Relaxed structures: YAgGe

In YAgGe, one Ge atom in 9 (next to 3 Ag and 6 Y) was replaced by Si or Ga. All runs used one cell of 27 atoms, in which the atoms and the lattice relaxed.

YAgGe (P31m), relaxed in PBEsol (VASP):
{"group": "P31m", "cell": {"a": 7.052, "c": 4.165}, "sites": [["Ag", "3c", 0, 0.2497, 0.5], ["Ge", "1a", 0, 0, 0.9999], ["Ge", "2b", "1/3", "2/3", 0.5], ["Y", "3c", 0, 0.5831, 0.0001]]}

Si substituting for Ge (next to 3 Ag and 6 Y) in YAgGe (P31m), 1 in 9, relaxed in PBEsol (VASP):
{"group": "R3", "cell": {"a": 12.193, "c": 12.5}, "sites": [["Ag", "9b", 0.1659, 0.7494, 0.4997], ["Ag", "9b", 0.1664, 0.75, 0.167], ["Ag", "9b", 0.169, 0.7474, 0.8334], ["Ge", "3a", 0, 0, 0.5004], ["Ge", "3a", 0, 0, 0.8329], ["Ge", "9b", 0.0001, 0.6661, 0.6667], ["Ge", "9b", 0.0004, 0.3335, 0.8333], ["Si", "3a", 0, 0, 0.1667], ["Y", "9b", 0.055, 0.1938, 0.3334], ["Y", "9b", 0.0551, 0.1938, 0.9999], ["Y", "9b", 0.0556, 0.1948, 0.6667]]}

Ga substituting for Ge (next to 3 Ag and 6 Y) in YAgGe (P31m), 1 in 9, relaxed in PBEsol (VASP):
{"group": "R3", "cell": {"a": 12.219, "c": 12.515}, "sites": [["Ag", "9b", 0.1653, 0.7485, 0.8331], ["Ag", "9b", 0.1664, 0.7502, 0.5], ["Ag", "9b", 0.167, 0.7484, 0.1669], ["Ga", "3a", 0, 0, 0.5003], ["Ge", "3a", 0, 0, 0.1666], ["Ge", "3a", 0, 0, 0.8331], ["Ge", "9b", 0.0001, 0.3324, 0.1666], ["Ge", "9b", 0.0009, 0.6671, 0], ["Y", "9b", 0.0545, 0.1938, 0.3334], ["Y", "9b", 0.0549, 0.1939, 0.9998], ["Y", "9b", 0.0553, 0.1944, 0.6667]]}
